Relaxed structures: BP

A uniaxial stress strained BP along [111]. Positive strain is tensile. The atoms and the rest of the lattice relaxed, so that the only stress is the imposed one.

BP (F-43m), relaxed in WC (SIESTA):
{"group": "F-43m", "cell": {"a": 4.55}, "sites": [["B", "4a", 0, 0, 0], ["P", "4d", 0.25, 0.25, 0.75]]}

BP (F-43m), -0.75% uniaxial strain along [111], relaxed in PBEsol (Quantum ESPRESSO):
{"group": "R3m", "cell": {"a": 3.197, "c": 7.766}, "sites": [["B", "3a", 0, 0, 0.0003], ["P", "3a", 0, 0, 0.7497]]}

BP (F-43m), -0.75% uniaxial strain along [111], relaxed in PBE+D3(BJ) (GPAW):
{"group": "R3m", "cell": {"a": 3.192, "c": 7.754}, "sites": [["B", "3a", 0, 0, 0.0003], ["P", "3a", 0, 0, 0.7497]]}

BP (F-43m), -0.75% uniaxial strain along [111], relaxed in r2SCAN (VASP):
{"group": "R3m", "cell": {"a": 3.207, "c": 7.791}, "sites": [["B", "3a", 0, 0, 0.0002], ["P", "3a", 0, 0, 0.7498]]}

BP (F-43m), -0.75% uniaxial strain along [111], relaxed in WC (SIESTA):
{"group": "R3m", "cell": {"a": 3.22, "c": 7.822}, "sites": [["B", "3a", 0, 0, 0.9997], ["P", "3a", 0, 0, 0.2503]]}

BP (F-43m), +0.75% uniaxial strain along [111], relaxed in PBEsol (Quantum ESPRESSO):
{"group": "R3m", "cell": {"a": 3.192, "c": 7.884}, "sites": [["B", "3a", 0, 0, 0.9998], ["P", "3a", 0, 0, 0.7502]]}

BP (F-43m), +0.75% uniaxial strain along [111], relaxed in PBE+D3(BJ) (GPAW):
{"group": "R3m", "cell": {"a": 3.187, "c": 7.871}, "sites": [["B", "3a", 0, 0, 0.9998], ["P", "3a", 0, 0, 0.7502]]}

BP (F-43m), +0.75% uniaxial strain along [111], relaxed in r2SCAN (VASP):
{"group": "R3m", "cell": {"a": 3.203, "c": 7.909}, "sites": [["B", "3a", 0, 0, 0.9998], ["P", "3a", 0, 0, 0.7502]]}

BP (F-43m), +0.75% uniaxial strain along [111], relaxed in WC (SIESTA):
{"group": "R3m", "cell": {"a": 3.215, "c": 7.94}, "sites": [["B", "3a", 0, 0, 0.0003], ["P", "3a", 0, 0, 0.2497]]}

BP (F-43m), +1.5% uniaxial strain along [111], relaxed in PBEsol (Quantum ESPRESSO):
{"group": "R3m", "cell": {"a": 3.19, "c": 7.943}, "sites": [["B", "3a", 0, 0, 0.0005], ["P", "3a", 0, 0, 0.2495]]}

BP (F-43m), +1.5% uniaxial strain along [111], relaxed in PBE+D3(BJ) (GPAW):
{"group": "R3m", "cell": {"a": 3.185, "c": 7.93}, "sites": [["B", "3a", 0, 0, 0.9995], ["P", "3a", 0, 0, 0.7505]]}

BP (F-43m), +1.5% uniaxial strain along [111], relaxed in r2SCAN (VASP):
{"group": "R3m", "cell": {"a": 3.201, "c": 7.967}, "sites": [["B", "3a", 0, 0, 0.9996], ["P", "3a", 0, 0, 0.7504]]}

BP (F-43m), +1.5% uniaxial strain along [111], relaxed in WC (SIESTA):
{"group": "R3m", "cell": {"a": 3.213, "c": 7.999}, "sites": [["B", "3a", 0, 0, 0.9995], ["P", "3a", 0, 0, 0.7505]]}

BP (F-43m), +1.5% uniaxial strain along [111], other dimensions held, relaxed in PBEsol (Quantum ESPRESSO):
{"group": "R3m", "cell": {"a": 3.195, "c": 7.943}, "sites": [["B", "3a", 0, 0, 0.0004], ["P", "3a", 0, 0, 0.2496]]}

BP (F-43m), +1.5% uniaxial strain along [111], other dimensions held, relaxed in PBE+D3(BJ) (GPAW):
{"group": "R3m", "cell": {"a": 3.189, "c": 7.93}, "sites": [["B", "3a", 0, 0, 0.9996], ["P", "3a", 0, 0, 0.7504]]}

BP (F-43m), +1.5% uniaxial strain along [111], other dimensions held, relaxed in r2SCAN (VASP):
{"group": "R3m", "cell": {"a": 3.205, "c": 7.967}, "sites": [["B", "3a", 0, 0, 0.9997], ["P", "3a", 0, 0, 0.7503]]}

BP (F-43m), +1.5% uniaxial strain along [111], other dimensions held, relaxed in WC (SIESTA):
{"group": "R3m", "cell": {"a": 3.217, "c": 7.999}, "sites": [["B", "3a", 0, 0, 0.9996], ["P", "3a", 0, 0, 0.7504]]}
